Relaxed structures: Mg3ZnO4

Hydrostatic pressure was applied to Mg3ZnO4. The atoms and the lattice relaxed at each pressure.

Mg3ZnO4 (P-6m2), relaxed in r2SCAN (VASP):
{"group": "P-6m2", "cell": {"a": 3.477, "c": 8.44}, "sites": [["Mg", "1e", "2/3", "1/3", 0], ["Mg", "2h", "1/3", "2/3", 0.2497], ["O", "1c", "1/3", "2/3", 0], ["O", "1d", "1/3", "2/3", 0.5], ["O", "2i", "2/3", "1/3", 0.2464], ["Zn", "1f", "2/3", "1/3", 0.5]]}

Mg3ZnO4 (P-6m2), relaxed in LAK (VASP):
{"group": "P-6m2", "cell": {"a": 3.49, "c": 8.499}, "sites": [["Mg", "1e", "2/3", "1/3", 0], ["Mg", "2h", "1/3", "2/3", 0.2484], ["O", "1c", "1/3", "2/3", 0], ["O", "1d", "1/3", "2/3", 0.5], ["O", "2i", "2/3", "1/3", 0.2451], ["Zn", "1f", "2/3", "1/3", 0.5]]}

Mg3ZnO4 (P-6m2), relaxed in WC (SIESTA):
{"group": "P-6m2", "cell": {"a": 3.502, "c": 8.475}, "sites": [["Mg", "1e", "2/3", "1/3", 0], ["Mg", "2h", "1/3", "2/3", 0.2519], ["O", "1c", "1/3", "2/3", 0], ["O", "1d", "1/3", "2/3", 0.5], ["O", "2i", "2/3", "1/3", 0.2483], ["Zn", "1f", "2/3", "1/3", 0.5]]}

Mg3ZnO4 (P-6m2), at 1.5 GPa, relaxed in r2SCAN (VASP):
{"group": "P-6m2", "cell": {"a": 3.465, "c": 8.413}, "sites": [["Mg", "1e", "2/3", "1/3", 0], ["Mg", "2h", "1/3", "2/3", 0.2497], ["O", "1c", "1/3", "2/3", 0], ["O", "1d", "1/3", "2/3", 0.5], ["O", "2i", "2/3", "1/3", 0.2463], ["Zn", "1f", "2/3", "1/3", 0.5]]}

Mg3ZnO4 (P-6m2), at 1.5 GPa, relaxed in PBEsol (VASP):
{"group": "P-6m2", "cell": {"a": 3.472, "c": 8.432}, "sites": [["Mg", "1e", "2/3", "1/3", 0], ["Mg", "2h", "1/3", "2/3", 0.2503], ["O", "1c", "1/3", "2/3", 0], ["O", "1d", "1/3", "2/3", 0.5], ["O", "2i", "2/3", "1/3", 0.2468], ["Zn", "1f", "2/3", "1/3", 0.5]]}

Mg3ZnO4 (P-6m2), at 1.5 GPa, relaxed in LDA (Quantum ESPRESSO):
{"group": "P-6m2", "cell": {"a": 3.432, "c": 8.332}, "sites": [["Mg", "1e", "2/3", "1/3", 0], ["Mg", "2h", "1/3", "2/3", 0.2502], ["O", "1c", "1/3", "2/3", 0], ["O", "1d", "1/3", "2/3", 0.5], ["O", "2i", "2/3", "1/3", 0.2469], ["Zn", "1f", "2/3", "1/3", 0.5]]}

Mg3ZnO4 (P-6m2), at 1.5 GPa, relaxed in LAK (VASP):
{"group": "P-6m2", "cell": {"a": 3.478, "c": 8.471}, "sites": [["Mg", "1e", "2/3", "1/3", 0], ["Mg", "2h", "1/3", "2/3", 0.2484], ["O", "1c", "1/3", "2/3", 0], ["O", "1d", "1/3", "2/3", 0.5], ["O", "2i", "2/3", "1/3", 0.2451], ["Zn", "1f", "2/3", "1/3", 0.5]]}

Mg3ZnO4 (P-6m2), at 1.5 GPa, relaxed in WC (SIESTA):
{"group": "P-6m2", "cell": {"a": 3.489, "c": 8.45}, "sites": [["Mg", "1e", "2/3", "1/3", 0], ["Mg", "2h", "1/3", "2/3", 0.2517], ["O", "1c", "1/3", "2/3", 0], ["O", "1d", "1/3", "2/3", 0.5], ["O", "2i", "2/3", "1/3", 0.2481], ["Zn", "1f", "2/3", "1/3", 0.5]]}

Mg3ZnO4 (P-6m2), at 3 GPa, relaxed in r2SCAN (VASP):
{"group": "P-6m2", "cell": {"a": 3.453, "c": 8.387}, "sites": [["Mg", "1e", "2/3", "1/3", 0], ["Mg", "2h", "1/3", "2/3", 0.2496], ["O", "1c", "1/3", "2/3", 0], ["O", "1d", "1/3", "2/3", 0.5], ["O", "2i", "2/3", "1/3", 0.2463], ["Zn", "1f", "2/3", "1/3", 0.5]]}

Mg3ZnO4 (P-6m2), at 3 GPa, relaxed in PBEsol (VASP):
{"group": "P-6m2", "cell": {"a": 3.46, "c": 8.405}, "sites": [["Mg", "1e", "2/3", "1/3", 0], ["Mg", "2h", "1/3", "2/3", 0.2502], ["O", "1c", "1/3", "2/3", 0], ["O", "1d", "1/3", "2/3", 0.5], ["O", "2i", "2/3", "1/3", 0.2467], ["Zn", "1f", "2/3", "1/3", 0.5]]}

Mg3ZnO4 (P-6m2), at 3 GPa, relaxed in LDA (Quantum ESPRESSO):
{"group": "P-6m2", "cell": {"a": 3.421, "c": 8.307}, "sites": [["Mg", "1e", "2/3", "1/3", 0], ["Mg", "2h", "1/3", "2/3", 0.2502], ["O", "1c", "1/3", "2/3", 0], ["O", "1d", "1/3", "2/3", 0.5], ["O", "2i", "2/3", "1/3", 0.2468], ["Zn", "1f", "2/3", "1/3", 0.5]]}

Mg3ZnO4 (P-6m2), at 3 GPa, relaxed in LAK (VASP):
{"group": "P-6m2", "cell": {"a": 3.468, "c": 8.442}, "sites": [["Mg", "1e", "2/3", "1/3", 0], ["Mg", "2h", "1/3", "2/3", 0.2484], ["O", "1c", "1/3", "2/3", 0], ["O", "1d", "1/3", "2/3", 0.5], ["O", "2i", "2/3", "1/3", 0.245], ["Zn", "1f", "2/3", "1/3", 0.5]]}

Mg3ZnO4 (P-6m2), at 3 GPa, relaxed in WC (SIESTA):
{"group": "P-6m2", "cell": {"a": 3.474, "c": 8.429}, "sites": [["Mg", "1e", "2/3", "1/3", 0], ["Mg", "2h", "1/3", "2/3", 0.2515], ["O", "1c", "1/3", "2/3", 0], ["O", "1d", "1/3", "2/3", 0.5], ["O", "2i", "2/3", "1/3", 0.248], ["Zn", "1f", "2/3", "1/3", 0.5]]}

Mg3ZnO4 (P-6m2), at 6 GPa, relaxed in r2SCAN (VASP):
{"group": "P-6m2", "cell": {"a": 3.432, "c": 8.339}, "sites": [["Mg", "1e", "2/3", "1/3", 0], ["Mg", "2h", "1/3", "2/3", 0.2496], ["O", "1c", "1/3", "2/3", 0], ["O", "1d", "1/3", "2/3", 0.5], ["O", "2i", "2/3", "1/3", 0.2462], ["Zn", "1f", "2/3", "1/3", 0.5]]}

Mg3ZnO4 (P-6m2), at 6 GPa, relaxed in PBEsol (VASP):
{"group": "P-6m2", "cell": {"a": 3.438, "c": 8.354}, "sites": [["Mg", "1e", "2/3", "1/3", 0], ["Mg", "2h", "1/3", "2/3", 0.2502], ["O", "1c", "1/3", "2/3", 0], ["O", "1d", "1/3", "2/3", 0.5], ["O", "2i", "2/3", "1/3", 0.2466], ["Zn", "1f", "2/3", "1/3", 0.5]]}

Mg3ZnO4 (P-6m2), at 6 GPa, relaxed in LDA (Quantum ESPRESSO):
{"group": "P-6m2", "cell": {"a": 3.4, "c": 8.26}, "sites": [["Mg", "1e", "2/3", "1/3", 0], ["Mg", "2h", "1/3", "2/3", 0.2501], ["O", "1c", "1/3", "2/3", 0], ["O", "1d", "1/3", "2/3", 0.5], ["O", "2i", "2/3", "1/3", 0.2467], ["Zn", "1f", "2/3", "1/3", 0.5]]}

Mg3ZnO4 (P-6m2), at 6 GPa, relaxed in LAK (VASP):
{"group": "P-6m2", "cell": {"a": 3.447, "c": 8.392}, "sites": [["Mg", "1e", "2/3", "1/3", 0], ["Mg", "2h", "1/3", "2/3", 0.2484], ["O", "1c", "1/3", "2/3", 0], ["O", "1d", "1/3", "2/3", 0.5], ["O", "2i", "2/3", "1/3", 0.245], ["Zn", "1f", "2/3", "1/3", 0.5]]}

Mg3ZnO4 (P-6m2), at 6 GPa, relaxed in WC (SIESTA):
{"group": "P-6m2", "cell": {"a": 3.45, "c": 8.383}, "sites": [["Mg", "1e", "2/3", "1/3", 0], ["Mg", "2h", "1/3", "2/3", 0.2514], ["O", "1c", "1/3", "2/3", 0], ["O", "1d", "1/3", "2/3", 0.5], ["O", "2i", "2/3", "1/3", 0.2477], ["Zn", "1f", "2/3", "1/3", 0.5]]}
